Crystal record: Li2AuZnCd4 (R3m)

Li2AuZnCd4 was derived from Li2AuAgCd4 (R3m; itself made from AuAgCd2 by substitution) by replacing Ag by Zn.

How was it computed?
The geometry is from PBE (GPAW, 550 eV cutoff) under symmetry constraints. Values from the machine-learned potential PET-OMAD-S follow a separate relaxation.

Computing times, on virtual CPUs of a shared server
Method | k-points | One run
PBE (GPAW) | 9×9×9 | 3.5 min on 8 CPUs
PET-OMAD-S | n/a | under 1 s on 1 CPU
One run is the wall time to compute the 8-atom cell from scratch, at fixed geometry with those k-points, plus any analysis of its bands, orbitals and charges, which differs between methods.

A machine-learned potential finds that this structure, once disturbed, distorts and gains at least 16 meV per atom. The density of states is a broadened average over interpolated bands, and can be 20% or more from the value at the Fermi level itself.

What does the calculation predict?
Property | Method and value
Formation energy (eV/atom) | PBE gives −0.199, PET-OMAD-S gives −0.207
Volume per atom (Å³) | PBE gives 18.49, PET-OMAD-S gives 17.39
Density of states at E_F (states/eV per atom) | PBE gives 0.28

It has no band gap in PBE.

What is known of its stability?
At 0 K, PET-OMAD-S finds almost no stiffness against one strain.

Where are the atoms?
The crystal is trigonal (R3m). Its primitive cell in extended XYZ format, in Å:
8
Lattice="-4.6853 0 0 2.3427 -4.0576 0 -2.3427 1.3525 7.7818" pbc="T T T"
Li 0 -2.705 7.729
Li 0 -2.705 1.978
Zn -2.343 -1.353 3.782
Cd -2.343 -1.353 6.865
Cd 0 -2.705 4.83
Cd -4.685 0 2.891
Cd -2.343 -1.353 1.005
Au -4.685 0 5.938